Relaxed structures: WVSe4

In WVSe4, every W atom was replaced by Nb or Mo. Each began in the structure of WVSe4, and the atoms and the lattice relaxed within its symmetry.

MoVSe4 (Cmmm), spin-polarized, unstable to distortion according to a learned potential, relaxed in PBE (VASP):
{"group": "Cmmm", "cell": {"a": 8.621, "b": 8.738, "c": 3.371}, "sites": [["Mo", "2c", 0, 0.5, 0.5], ["Se", "4h", 0.2055, 0, 0.5], ["Se", "4i", 0, 0.2865, 0], ["V", "2a", 0, 0, 0]]}
